Relaxed structures: Ge5Si7

In Ge5Si7, one Ge atom in 10 (site 5 of 5) was replaced by Al, In or Sb. All runs used one cell of 24 atoms, in which the atoms and the lattice relaxed.

Ge5Si7 (P1), relaxed in PBEsol (GPAW):
24
Lattice="-2.2653 3.9102 6.3926 2.2646 3.9206 -6.3992 -10.1679 1.9586 0.007" pbc="T T T"
Si 0.014 3.919 -4.788
Ge -4.527 3.919 -4.037
Ge -7.894 5.877 -3.979
Si -1.09 1.959 -1.595
Ge -4.551 3.917 -1.584
Si -7.913 5.875 -1.558
Si -1.09 5.874 -1.599
Ge -4.552 7.833 -1.588
Si -5.686 1.96 -0.773
Si -9.033 3.917 -0.801
Ge -2.223 3.917 -0.788
Si -5.686 5.875 -0.777
Si -9.033 7.833 -0.804
Si -5.651 1.956 1.574
Si -9.053 3.914 1.562
Si -2.251 3.914 1.608
Si -5.651 5.871 1.571
Si -9.054 7.83 1.559
Ge -3.391 1.956 2.396
Ge -6.792 3.914 2.359
Ge -10.159 5.872 2.417
Ge -3.391 5.872 2.393
Si -10.178 5.87 4.838
Ge -4.488 3.911 5.608

Al substituting for Ge (site 5 of 5) in Ge5Si7 (P1), 1 in 10, relaxed in PBEsol (GPAW):
24
Lattice="-2.2554 3.9212 6.4018 2.2603 3.912 -6.3944 -10.2136 1.9518 -0.0175" pbc="T T T"
Si -0.007 3.916 -4.792
Ge -4.558 3.896 -4.059
Al -7.954 5.864 -3.979
Si -1.085 1.952 -1.59
Ge -4.567 3.915 -1.593
Si -1.087 5.877 -1.593
Ge -4.573 7.826 -1.604
Si -7.933 5.869 -1.541
Si -5.723 1.954 -0.794
Si -9.069 3.919 -0.816
Ge -2.235 3.915 -0.789
Si -5.717 5.871 -0.765
Si -9.067 7.816 -0.811
Ge -2.254 7.831 -0.788
Si -9.084 3.912 1.537
Si -9.068 7.83 1.545
Si -5.682 1.966 1.565
Si -2.243 3.914 1.617
Si -5.636 5.862 1.587
Ge -6.841 3.928 2.331
Ge -3.421 1.957 2.384
Ge -10.184 5.872 2.387
Ge -3.392 5.878 2.4
Si -10.21 5.873 4.82

In substituting for Ge (site 5 of 5) in Ge5Si7 (P1), 1 in 10, relaxed in PBEsol (GPAW):
24
Lattice="-2.2675 3.9369 6.4271 2.2703 3.9218 -6.4169 -10.2674 1.961 -0.0179" pbc="T T T"
Si -0.101 3.931 -4.844
Ge -4.554 3.898 -4.071
In -8.014 5.882 -3.993
Si -1.097 1.961 -1.593
Ge -4.594 3.927 -1.599
Si -1.101 5.893 -1.598
Ge -4.61 7.854 -1.621
Si -7.962 5.892 -1.459
Si -5.747 1.961 -0.796
Si -9.124 3.926 -0.826
Ge -2.25 3.927 -0.792
Si -9.122 7.848 -0.816
Si -5.726 5.891 -0.746
Si -9.09 3.995 1.519
Si -9.065 7.795 1.533
Si -5.726 1.982 1.567
Si -2.258 3.926 1.618
Si -5.644 5.875 1.606
Ge -6.869 3.953 2.337
Ge -3.461 1.979 2.395
Ge -10.251 5.896 2.403
Ge -3.409 5.885 2.42
Si -10.254 5.896 4.844
Ge -4.552 3.934 5.607

Sb substituting for Ge (site 5 of 5) in Ge5Si7 (P1), 1 in 10, relaxed in PBEsol (GPAW):
24
Lattice="-2.2915 3.8991 6.4575 2.2963 3.9633 -6.495 -10.1789 1.9593 0.0411" pbc="T T T"
Si -0.088 3.954 -4.913
Ge -4.468 3.95 -4.067
Sb -7.851 5.933 -3.994
Si -1.097 1.969 -1.615
Ge -4.567 3.926 -1.6
Si -1.099 5.888 -1.64
Ge -4.577 7.863 -1.628
Si -7.922 5.885 -1.395
Si -5.69 1.968 -0.755
Si -9.051 3.904 -0.803
Ge -2.231 3.932 -0.801
Si -5.662 5.894 -0.751
Si -9.05 7.877 -0.816
Si -8.987 4.053 1.527
Si -8.99 7.729 1.522
Si -5.678 1.961 1.589
Si -2.261 3.916 1.601
Si -5.64 5.884 1.589
Ge -3.422 1.978 2.435
Ge -6.771 3.934 2.402
Ge -3.391 5.866 2.428
Ge -10.194 5.889 2.48
Si -10.203 5.854 4.911
Ge -4.527 3.898 5.645
